Relaxed structures: Ti4SeS7

A uniaxial stress strained a sheet of Ti4SeS7 along a shortest lattice vector. Positive strain is tensile. The atoms and the rest of the lattice relaxed, so that the only stress is the imposed one.

A sheet of Ti4SeS7, -1.5% uniaxial strain along a shortest lattice vector, relaxed in PBEsol (GPAW) (doubtful: the cells may differ in a second way, such as a distortion that only some of them made, so their differences needn't come from the stated change):
12
Lattice="6.6282 0 0 -3.3141 5.8445 0 0 0 16.03" pbc="T T F"
S 0.002 1.938 6.509
S 3.312 1.938 6.509
S -1.657 4.855 6.492
S 1.657 4.889 6.51
Ti 1.657 2.882 7.941
Ti -1.657 2.989 7.916
Ti 0.008 5.841 7.92
Ti 3.306 5.841 7.92
S 1.657 0.998 9.367
S -0.007 3.896 9.364
S 3.321 3.896 9.364
Se 4.971 0.951 9.558

A sheet of Ti4SeS7, -0.75% uniaxial strain along a shortest lattice vector, relaxed in PBEsol (GPAW) (doubtful: the cells may differ in a second way, such as a distortion that only some of them made, so their differences needn't come from the stated change):
12
Lattice="6.6787 0 0 -3.3394 5.8375 0 0 0 16.03" pbc="T T F"
S -0.016 1.938 6.516
S 3.355 1.938 6.516
S -1.67 4.871 6.497
S 1.67 4.856 6.51
Ti 5.009 2.896 7.926
Ti 1.67 2.954 7.934
Ti -3.303 5.825 7.919
Ti -0.037 5.825 7.919
S 1.67 0.968 9.361
S 0.014 3.897 9.36
S 3.325 3.897 9.36
Se 5.009 0.996 9.555

A sheet of Ti4SeS7, +0.75% uniaxial strain along a shortest lattice vector, relaxed in PBEsol (GPAW) (doubtful: the cells may differ in a second way, such as a distortion that only some of them made, so their differences needn't come from the stated change):
12
Lattice="6.7796 0 0 -3.3898 5.8134 0 0 0 16.03" pbc="T T F"
S -0.016 1.938 6.522
S 3.406 1.938 6.522
S 1.695 4.84 6.52
S -1.695 4.862 6.502
Ti 5.085 2.868 7.921
Ti 1.695 2.954 7.942
Ti -3.344 5.799 7.917
Ti -0.046 5.799 7.917
S 1.695 0.95 9.355
S 0.015 3.876 9.354
S 3.375 3.876 9.354
Se 5.085 0.992 9.545

A sheet of Ti4SeS7, +1.5% uniaxial strain along a shortest lattice vector, relaxed in PBEsol (GPAW) (doubtful: the cells may differ in a second way, such as a distortion that only some of them made, so their differences needn't come from the stated change):
12
Lattice="6.8301 0 0 -3.4151 5.8016 0 0 0 16.03" pbc="T T F"
S -0.016 1.939 6.526
S 3.431 1.939 6.526
S 1.708 4.831 6.525
S -1.708 4.861 6.503
Ti 5.123 2.848 7.915
Ti -3.361 5.787 7.916
Ti -0.054 5.787 7.916
Ti 1.708 2.961 7.95
S 1.708 0.937 9.352
S 0.016 3.866 9.352
S 3.399 3.866 9.352
Se 5.123 0.992 9.54

A sheet of Ti4SeS7, +1.5% uniaxial strain along a shortest lattice vector, other dimensions held, relaxed in PBEsol (GPAW) (doubtful: the cells may differ in a second way, such as a distortion that only some of them made, so their differences needn't come from the stated change):
12
Lattice="6.8301 0 0 -3.4151 5.8276 0 0 0 16.03" pbc="T T F"
S -0.015 1.945 6.529
S 3.43 1.945 6.529
S -1.708 4.879 6.508
S 1.708 4.853 6.528
Ti 5.123 2.866 7.916
Ti 1.708 2.968 7.948
Ti -3.365 5.813 7.916
Ti -0.05 5.813 7.916
S 1.708 0.947 9.348
S 0.015 3.885 9.348
S 3.4 3.885 9.348
Se 5.123 0.995 9.537
